Relaxed structures: HfZrN2

In HfZrN2, every Zr atom was replaced by Ti, Nb or Ru. Each began in the structure of HfZrN2, and the atoms and the lattice relaxed within its symmetry.

HfNbN2 (P4/mmm), held on the lattice of HfZrN2, relaxed in PBEsol (VASP):
{"group": "P4/mmm", "cell": {"a": 3.197, "c": 4.526}, "sites": [["Hf", "1c", 0.5, 0.5, 0], ["N", "1a", 0, 0, 0], ["N", "1d", 0.5, 0.5, 0.5], ["Nb", "1b", 0, 0, 0.5]]}
